Relaxed structures: Sc4PSe2S

One point defect at a time was put into Sc4PSe2S: Se-on-P antisite; Sc vacancy (next to 2 P, 1 S and 3 Se); Se vacancy (site 2 of 2). The perfect cell has 32 atoms. Its lattice was held, and the atoms relaxed.

Sc4PSe2S (P2/m), relaxed in r2SCAN:
{"group": "P2/m", "cell": {"a": 6.537, "b": 3.771, "c": 6.641, "beta": 109.16}, "sites": [["P", "1a", 0, 0, 0], ["S", "1e", 0.5, 0.5, 0], ["Sc", "2m", 0.2538, 0, 0.7764], ["Sc", "2n", 0.2367, 0.5, 0.2237], ["Se", "1f", 0, 0.5, 0.5], ["Se", "1g", 0.5, 0, 0.5]]}

Sc4PSe2S (P2/m), relaxed in PBEsol:
{"group": "P2/m", "cell": {"a": 6.451, "b": 3.723, "c": 6.569, "beta": 109.14}, "sites": [["P", "1a", 0, 0, 0], ["S", "1e", 0.5, 0.5, 0], ["Sc", "2m", 0.2557, 0, 0.776], ["Sc", "2n", 0.2388, 0.5, 0.2249], ["Se", "1f", 0, 0.5, 0.5], ["Se", "1g", 0.5, 0, 0.5]]}

Sc4PSe2S (P2/m), relaxed in r2SCAN+rVV10:
{"group": "P2/m", "cell": {"a": 6.514, "b": 3.759, "c": 6.619, "beta": 109.16}, "sites": [["P", "1a", 0, 0, 0], ["S", "1e", 0.5, 0.5, 0], ["Sc", "2m", 0.2541, 0, 0.7759], ["Sc", "2n", 0.2372, 0.5, 0.2243], ["Se", "1f", 0, 0.5, 0.5], ["Se", "1g", 0.5, 0, 0.5]]}

A neutral Se-on-P antisite in Sc4PSe2S (P2/m), 32-atom cell, relaxed in r2SCAN:
{"group": "C2/m", "cell": {"a": 13.074, "b": 15.084, "c": 7.638, "beta": 124.79}, "sites": [["P", "2b", 0, 0.5, 0], ["P", "4g", 0, 0.2501, 0], ["S", "8j", 0.2499, 0.1251, 0.9993], ["Sc", "4i", 0.2391, 0.5, 0.2234], ["Sc", "4i", 0.2496, 0.5, 0.7703], ["Sc", "8j", 0.0071, 0.3751, 0.7786], ["Sc", "8j", 0.0084, 0.1315, 0.77], ["Sc", "8j", 0.2375, 0.2507, 0.2217], ["Se", "2a", 0, 0, 0], ["Se", "2c", 0, 0, 0.5], ["Se", "2d", 0, 0.5, 0.5], ["Se", "4h", 0, 0.253, 0.5], ["Se", "8j", 0.2489, 0.1245, 0.4975]]}

A neutral Se-on-P antisite in Sc4PSe2S (P2/m), 32-atom cell, relaxed in PBEsol:
{"group": "C2/m", "cell": {"a": 12.902, "b": 14.892, "c": 7.549, "beta": 124.7}, "sites": [["P", "2b", 0, 0.5, 0], ["P", "4g", 0, 0.2501, 0], ["S", "8j", 0.2498, 0.3747, 0.0004], ["Sc", "4i", 0.2402, 0.5, 0.2238], ["Sc", "4i", 0.2499, 0.5, 0.7712], ["Sc", "8j", 0.0075, 0.3753, 0.7771], ["Sc", "8j", 0.0091, 0.1308, 0.7694], ["Sc", "8j", 0.239, 0.2506, 0.2228], ["Se", "2a", 0, 0, 0], ["Se", "2c", 0, 0, 0.5], ["Se", "2d", 0, 0.5, 0.5], ["Se", "4h", 0, 0.2532, 0.5], ["Se", "8j", 0.2489, 0.1245, 0.4976]]}

A neutral Se-on-P antisite in Sc4PSe2S (P2/m), 32-atom cell, relaxed in r2SCAN+rVV10:
{"group": "C2/m", "cell": {"a": 13.027, "b": 15.036, "c": 7.612, "beta": 124.78}, "sites": [["P", "2b", 0, 0.5, 0], ["P", "4g", 0, 0.2501, 0], ["S", "8j", 0.2499, 0.1252, 0.9994], ["Sc", "4i", 0.2395, 0.5, 0.2239], ["Sc", "4i", 0.2497, 0.5, 0.7702], ["Sc", "8j", 0.0071, 0.3751, 0.7779], ["Sc", "8j", 0.0083, 0.1313, 0.7696], ["Sc", "8j", 0.238, 0.2507, 0.2223], ["Se", "2a", 0, 0, 0], ["Se", "2c", 0, 0, 0.5], ["Se", "2d", 0, 0.5, 0.5], ["Se", "4h", 0, 0.253, 0.5], ["Se", "8j", 0.2489, 0.1245, 0.4975]]}

A neutral Sc vacancy (next to 2 P, 1 S and 3 Se) in Sc4PSe2S (P2/m), 32-atom cell, relaxed in r2SCAN:
31
Lattice="4.3595 0 6.2717 -6.5368 7.5419 0.0021 -6.5368 -7.5419 0.0021" pbc="T T T"
P -6.542 -3.784 0.009
S -9.811 -1.891 0.012
S -3.274 -1.88 0.01
P -6.536 -0.01 0.006
P -0.005 0.013 0.007
S -3.262 1.885 0.011
P -6.536 3.781 0.006
Sc -8.656 -3.775 1.439
Sc -5.483 -1.934 1.425
Sc -8.717 0.022 1.425
Sc -2.119 0.004 1.437
Sc -5.479 1.885 1.417
Sc -8.717 3.748 1.425
Sc -5.483 5.705 1.425
Se -7.624 -1.868 3.143
Se -1.087 -1.903 3.141
Se -4.368 0.002 3.132
Se -7.618 1.885 3.143
Se -1.071 1.885 3.129
Se -4.368 3.769 3.132
Se -4.354 -3.764 3.157
Se 2.183 -0.006 3.155
Sc -3.237 -5.656 4.842
Sc -3.261 -1.885 4.833
Sc -0.022 0.017 4.819
Sc -3.2 1.885 4.826
Sc -0.022 3.754 4.819
Sc -3.261 5.656 4.833
Sc -0.041 -3.788 4.888
Sc -6.578 0.017 4.89
S -5.416 1.885 6.248

A neutral Sc vacancy (next to 2 P, 1 S and 3 Se) in Sc4PSe2S (P2/m), 32-atom cell, relaxed in PBEsol:
31
Lattice="4.3011 0 6.2038 -6.4512 7.4462 0.0035 -6.4512 -7.4462 0.0035" pbc="T T T"
P -6.443 -7.409 0.032
P -6.443 -3.761 0.032
S -9.681 -1.869 0.011
S -3.23 -1.854 0.008
P -6.453 -0.011 0.003
S -3.221 1.862 0.01
P -6.453 3.734 0.003
Sc -8.56 -3.726 1.429
Sc -5.401 -1.902 1.416
Sc -8.609 0.015 1.412
Sc -2.109 0.002 1.425
Sc -5.397 1.862 1.407
Sc -8.609 3.708 1.412
Sc -5.401 5.625 1.416
Se -4.309 -7.429 3.107
Se -4.309 -3.74 3.107
Se -1.076 -1.881 3.108
Se -7.527 -1.842 3.112
Se -4.311 -0.003 3.105
Se -7.518 1.862 3.108
Se -1.036 1.862 3.083
Se -4.311 3.726 3.105
Sc -3.205 -5.585 4.785
Sc -0.032 -3.735 4.83
Sc -3.224 -1.879 4.782
Sc -6.483 0.012 4.833
Sc -0.015 0.012 4.77
Sc -3.165 1.862 4.765
Sc -0.015 3.711 4.77
Sc -3.224 5.602 4.782
S -5.362 1.862 6.195

A neutral Sc vacancy (next to 2 P, 1 S and 3 Se) in Sc4PSe2S (P2/m), 32-atom cell, relaxed in r2SCAN+rVV10:
31
Lattice="4.3438 0 6.2507 -6.5136 7.5179 0.0024 -6.5136 -7.5179 0.0024" pbc="T T T"
P -6.515 -7.498 0.016
P -6.515 -3.779 0.016
S -9.775 -1.886 0.012
S -3.261 -1.872 0.009
P -6.514 -0.01 0.005
S -3.252 1.879 0.011
P -6.514 3.769 0.005
Sc -8.629 -3.763 1.438
Sc -5.461 -1.927 1.424
Sc -8.689 0.021 1.423
Sc -2.115 0.004 1.436
Sc -5.457 1.879 1.415
Sc -8.689 3.738 1.423
Sc -5.461 5.686 1.424
Se -4.343 -3.761 3.14
Se -7.598 -1.861 3.134
Se -1.084 -1.898 3.131
Se -4.352 0.001 3.123
Se 2.171 0.002 3.138
Se -7.59 1.879 3.132
Se -1.06 1.879 3.114
Se -4.352 3.758 3.123
Sc -3.227 -5.638 4.823
Sc -3.25 -1.885 4.815
Sc -0.02 0.016 4.801
Sc -3.191 1.879 4.806
Sc -0.02 3.743 4.801
Sc -3.25 5.644 4.815
Sc -0.039 -3.775 4.869
Sc -6.552 0.016 4.871
S -5.403 1.879 6.232

A neutral Se vacancy (site 2 of 2) in Sc4PSe2S (P2/m), 32-atom cell, relaxed in r2SCAN:
{"group": "C2/m", "cell": {"a": 13.074, "b": 15.084, "c": 7.638, "beta": 124.79}, "sites": [["P", "2a", 0, 0, 0], ["P", "2b", 0, 0.5, 0], ["P", "4g", 0, 0.248, 0], ["S", "8j", 0.2498, 0.375, 0.0017], ["Sc", "4i", 0.2366, 0, 0.2205], ["Sc", "4i", 0.2373, 0.5, 0.2229], ["Sc", "8j", 0.0052, 0.3736, 0.7739], ["Sc", "8j", 0.0064, 0.1245, 0.7746], ["Sc", "8j", 0.24, 0.2482, 0.2263], ["Se", "2d", 0, 0.5, 0.5], ["Se", "4h", 0, 0.2475, 0.5], ["Se", "8j", 0.2484, 0.1239, 0.5006]]}

A neutral Se vacancy (site 2 of 2) in Sc4PSe2S (P2/m), 32-atom cell, relaxed in PBEsol:
{"group": "C2/m", "cell": {"a": 12.902, "b": 14.892, "c": 7.549, "beta": 124.7}, "sites": [["P", "2a", 0, 0, 0], ["P", "2b", 0, 0.5, 0], ["P", "4g", 0, 0.2479, 0], ["S", "8j", 0.2499, 0.1249, 0.9978], ["Sc", "4i", 0.2377, 0.5, 0.2233], ["Sc", "4i", 0.2377, 0, 0.221], ["Sc", "8j", 0.0056, 0.3735, 0.7726], ["Sc", "8j", 0.0065, 0.1247, 0.7733], ["Sc", "8j", 0.2413, 0.2484, 0.2269], ["Se", "2d", 0, 0.5, 0.5], ["Se", "4h", 0, 0.2477, 0.5], ["Se", "8j", 0.2485, 0.1239, 0.5004]]}

A neutral Se vacancy (site 2 of 2) in Sc4PSe2S (P2/m), 32-atom cell, relaxed in r2SCAN+rVV10:
{"group": "C2/m", "cell": {"a": 13.027, "b": 15.036, "c": 7.612, "beta": 124.78}, "sites": [["P", "2a", 0, 0, 0], ["P", "2b", 0, 0.5, 0], ["P", "4g", 0, 0.2478, 0], ["S", "8j", 0.2497, 0.3749, 0.0017], ["Sc", "4i", 0.2371, 0, 0.2211], ["Sc", "4i", 0.2381, 0.5, 0.2238], ["Sc", "8j", 0.0052, 0.3735, 0.7734], ["Sc", "8j", 0.0063, 0.1242, 0.7734], ["Sc", "8j", 0.2403, 0.2482, 0.2268], ["Se", "2d", 0, 0.5, 0.5], ["Se", "4h", 0, 0.2476, 0.5], ["Se", "8j", 0.2485, 0.1239, 0.5006]]}
